Relaxed structures: TiS2

Biaxial strain was applied to TiS2 in the (001) plane. Positive strain is tensile. The atoms and the rest of the lattice relaxed, so that the only stress is the imposed one.

TiS2 (Fd-3m), +0.75% biaxial strain in the (001) plane, relaxed in PBE (VASP):
{"group": "I4_1/amd", "origin": 2, "cell": {"a": 6.993, "c": 9.753}, "sites": [["S", "16h", 0, 0.007, 0.7509], ["Ti", "8c", 0, 0, 0]]}

TiS2 (Fd-3m), +1.5% biaxial strain in the (001) plane, relaxed in PBE (VASP):
{"group": "I4_1/amd", "origin": 2, "cell": {"a": 7.045, "c": 9.686}, "sites": [["S", "16h", 0, 0.0095, 0.7495], ["Ti", "8c", 0, 0, 0]]}

TiS2 (Fd-3m), +2.25% biaxial strain in the (001) plane, relaxed in PBE (VASP):
{"group": "I4_1/amd", "origin": 2, "cell": {"a": 7.098, "c": 9.617}, "sites": [["S", "16h", 0, 0.0121, 0.7481], ["Ti", "8c", 0, 0, 0]]}

TiS2 (Fd-3m), +2.25% biaxial strain in the (001) plane, other dimensions held, relaxed in PBE (VASP):
{"group": "I4_1/amd", "origin": 2, "cell": {"a": 7.098, "c": 9.817}, "sites": [["S", "16h", 0, 0.0115, 0.7517], ["Ti", "8c", 0, 0, 0]]}
